Crystal record: Ni2AgAl4 (R3m)

Ni2AgAl4 was modelled from Ni2CuAl4 (R3m; itself made from Al by substitution) by replacing Cu by Ag.

The geometry is from r2SCAN (our DFT code, 500 eV cutoff) under symmetry constraints. Values from the hybrid HSE06 (our DFT code), the machine-learned potential MACE-MPA-0 and BEEF-vdW (VASP) follow a separate relaxation.

Computing times, on virtual CPUs of a shared AMD EPYC server
Method | k-points | One run
r2SCAN (our DFT code) | 15×15×15 | 2.3 min on 2 CPUs
r2SCAN (VASP) | 15×15×15 | not given
BEEF-vdW (VASP) | 15×15×15 | not given
r2SCAN+rVV10 (our DFT code) | 15×15×15 | 3.3 min on 1 CPU
HSE06 (our DFT code) | 12×12×12 | 1.9 min on 16 CPUs
MACE-MPA-0 | n/a | under 1 s on 1 CPU
One run is the wall time to compute the 7-atom cell from scratch, at fixed geometry with those k-points, plus any analysis of its bands, orbitals and charges, which differs between methods.

The properties listed below are for a state with no moment on Ni. HSE06 tends to make a metal's bands too wide and its moments too large, so a GGA is often nearer to measurement. BEEF-vdW is a GGA with nonlocal correlation for dispersion forces, fitted with surface chemistry in mind. The density of states is a broadened average over interpolated bands, and can be 20% or more from the value at the Fermi level itself.

The crystal is trigonal, R3m (No. 160, hexagonal axes), with a = 2.798 Å, c = 43.729 Å. Its sites are Al 3a (0, 0, 0.9961), 3a (0, 0, 0.7161), 3a (0, 0, 0.8587), 3a (0, 0, 0.5782); Ni 3a (0, 0, 0.4236), 3a (0, 0, 0.2870); Ag 3a (0, 0, 0.1403).

Property | r2SCAN | HSE06 | MACE-MPA-0 | BEEF-vdW
Formation energy (eV/atom) | −0.154 | −0.176 | −0.177 | −0.170
Volume per atom (Å³) | 14.11 | 14.31 | 14.54 | 14.68
Bulk modulus (GPa) | n/a | n/a | 103 | n/a
Density of states at E_F (states/eV per atom) | 0.41 | 0.33 | n/a | 0.45

It has no band gap in r2SCAN. It has none in HSE06 either.

At 0 K, MACE-MPA-0 finds no imaginary vibration in a supercell of 28 atoms.